Relaxed structures: Zr3WRu2Si3

Films of Zr3WRu2Si3 with (010) faces were cut to different thicknesses. Each has the bulk's composition, and bare surfaces. Indices refer to the conventional cell of the ordered crystal (Amm2). On the hexagonal axes of the simpler crystal in which Ru and W aren't told apart, (010) is of the type {10-10}. The in-plane lattice was held at the bulk's, and all atoms relaxed.

The (010) surface of Zr3WRu2Si3 (Amm2), 5.9 Å film, relaxed in PBEsol (GPAW):
9
Lattice="6.9082 0 0 0 3.4984 0 0 0 17.7753" pbc="T T F"
Zr 2.065 1.749 6.647
Si 6.818 0 6.832
Ru 4.344 0 7.454
W 1.719 0 8.888
Si 3.57 1.749 8.888
Zr 6.253 1.749 8.888
Ru 4.344 0 10.321
Si 6.818 0 10.943
Zr 2.065 1.749 11.129

The (010) surface of Zr3WRu2Si3 (Amm2), 11.8 Å film, relaxed in PBEsol (GPAW):
18
Lattice="6.9082 0 0 0 3.4984 0 0 0 23.6655" pbc="T T F"
Zr 2.072 1.749 6.633
Si 6.822 0 6.849
Ru 4.333 0 7.473
W 1.72 0 8.871
Si 3.55 1.749 8.902
Zr 6.279 1.749 8.907
Ru 4.315 0 10.368
Si 6.891 0 10.871
Zr 2.014 1.749 11.263
Zr 5.468 1.749 12.402
Si 3.437 0 12.794
Ru 0.861 0 13.297
W 5.174 0 14.794
Si 0.096 1.749 14.764
Zr 2.824 1.749 14.759
Ru 0.878 0 16.193
Si 3.367 0 16.817
Zr 5.527 1.749 17.033

The (010) surface of Zr3WRu2Si3 (Amm2), 17.7 Å film, relaxed in PBEsol (GPAW):
27
Lattice="6.9082 0 0 0 3.4984 0 0 0 29.5558" pbc="T T F"
Zr 2.066 1.749 6.631
Si 6.819 0 6.854
Ru 4.335 0 7.47
W 1.722 0 8.868
Si 3.553 1.749 8.894
Zr 6.28 1.749 8.912
Ru 4.311 0 10.365
Si 6.9 0 10.875
Zr 2.024 1.749 11.264
Zr 5.468 1.749 12.393
Si 3.436 0 12.801
Ru 0.865 0 13.309
W 5.184 0 14.778
Si 0.059 1.749 14.778
Zr 2.824 1.749 14.778
Ru 0.865 0 16.247
Si 3.436 0 16.754
Zr 5.468 1.749 17.163
Zr 2.024 1.749 18.291
Si 6.9 0 18.681
Ru 4.311 0 19.191
Zr 6.28 1.749 20.643
W 1.722 0 20.688
Si 3.553 1.749 20.662
Ru 4.335 0 22.086
Si 6.819 0 22.702
Zr 2.066 1.749 22.924
